Relaxed structures: Ta2WS4Se2

In Ta2WS4Se2, every W atom was replaced by Sn or Re. Each began in the structure of Ta2WS4Se2, and the atoms and the lattice relaxed within its symmetry.

Ta2WS4Se2 (P3m1), unstable to distortion according to a learned potential, relaxed in rVV10 (our DFT code):
{"group": "P3m1", "cell": {"a": 3.357, "c": 19.327}, "sites": [["S", "1a", 0, 0, 0.2388], ["S", "1a", 0, 0, 0.4021], ["S", "1b", "1/3", "2/3", 0.0831], ["S", "1b", "1/3", "2/3", 0.9199], ["Se", "1b", "1/3", "2/3", 0.5615], ["Se", "1b", "1/3", "2/3", 0.7368], ["Ta", "1a", 0, 0, 0.0016], ["Ta", "1b", "1/3", "2/3", 0.3202], ["W", "1a", 0, 0, 0.6492]]}

Ta2WS4Se2 (P3m1), unstable to distortion according to a learned potential, relaxed in vdW-DF3-opt2 (Quantum ESPRESSO):
{"group": "P3m1", "cell": {"a": 3.309, "c": 19.211}, "sites": [["S", "1a", 0, 0, 0.2386], ["S", "1a", 0, 0, 0.4021], ["S", "1b", "1/3", "2/3", 0.0847], ["S", "1b", "1/3", "2/3", 0.9212], ["Se", "1b", "1/3", "2/3", 0.5603], ["Se", "1b", "1/3", "2/3", 0.7352], ["Ta", "1a", 0, 0, 0.003], ["Ta", "1b", "1/3", "2/3", 0.3202], ["W", "1a", 0, 0, 0.6478]]}

Ta2WS4Se2 (P3m1), unstable to distortion according to a learned potential, relaxed in HSE06+D3(BJ) (our DFT code):
{"group": "P3m1", "cell": {"a": 3.264, "c": 18.568}, "sites": [["S", "1a", 0, 0, 0.2371], ["S", "1a", 0, 0, 0.4048], ["S", "1b", "1/3", "2/3", 0.0863], ["S", "1b", "1/3", "2/3", 0.9186], ["Se", "1b", "1/3", "2/3", 0.5585], ["Se", "1b", "1/3", "2/3", 0.737], ["Ta", "1a", 0, 0, 0.0025], ["Ta", "1b", "1/3", "2/3", 0.3208], ["W", "1a", 0, 0, 0.6478]]}

Ta2SnS4Se2 (P3m1), unstable to distortion according to a learned potential, relaxed in rVV10 (our DFT code):
{"group": "P3m1", "cell": {"a": 3.438, "c": 19.605}, "sites": [["S", "1a", 0, 0, 0.2358], ["S", "1a", 0, 0, 0.3941], ["S", "1b", "1/3", "2/3", 0.0828], ["S", "1b", "1/3", "2/3", 0.9246], ["Se", "1b", "1/3", "2/3", 0.5504], ["Se", "1b", "1/3", "2/3", 0.7545], ["Sn", "1a", 0, 0, 0.6521], ["Ta", "1a", 0, 0, 0.0039], ["Ta", "1b", "1/3", "2/3", 0.3149]]}

Ta2SnS4Se2 (P3m1), unstable to distortion according to a learned potential, relaxed in vdW-DF3-opt2 (Quantum ESPRESSO):
{"group": "P3m1", "cell": {"a": 3.388, "c": 19.403}, "sites": [["S", "1a", 0, 0, 0.2361], ["S", "1a", 0, 0, 0.3952], ["S", "1b", "1/3", "2/3", 0.0836], ["S", "1b", "1/3", "2/3", 0.9246], ["Se", "1b", "1/3", "2/3", 0.5499], ["Se", "1b", "1/3", "2/3", 0.7529], ["Sn", "1a", 0, 0, 0.6511], ["Ta", "1a", 0, 0, 0.0043], ["Ta", "1b", "1/3", "2/3", 0.3155]]}

Ta2SnS4Se2 (P3m1), unstable to distortion according to a learned potential, relaxed in HSE06+D3(BJ) (our DFT code):
{"group": "P3m1", "cell": {"a": 3.398, "c": 18.499}, "sites": [["S", "1a", 0, 0, 0.2396], ["S", "1a", 0, 0, 0.4032], ["S", "1b", "1/3", "2/3", 0.0865], ["S", "1b", "1/3", "2/3", 0.9227], ["Se", "1b", "1/3", "2/3", 0.5498], ["Se", "1b", "1/3", "2/3", 0.7403], ["Sn", "1a", 0, 0, 0.6447], ["Ta", "1a", 0, 0, 0.0049], ["Ta", "1b", "1/3", "2/3", 0.3214]]}

Ta2ReS4Se2 (P3m1), spin-polarized, unstable to distortion according to a learned potential, relaxed in HSE06+D3(BJ) (our DFT code) (doubtful):
{"group": "P3m1", "cell": {"a": 3.285, "c": 18.232}, "sites": [["Re", "1a", 0, 0, 0.6457], ["S", "1a", 0, 0, 0.2391], ["S", "1a", 0, 0, 0.4092], ["S", "1b", "1/3", "2/3", 0.0867], ["S", "1b", "1/3", "2/3", 0.9163], ["Se", "1b", "1/3", "2/3", 0.5576], ["Se", "1b", "1/3", "2/3", 0.7331], ["Ta", "1a", 0, 0, 0.002], ["Ta", "1b", "1/3", "2/3", 0.3235]]}
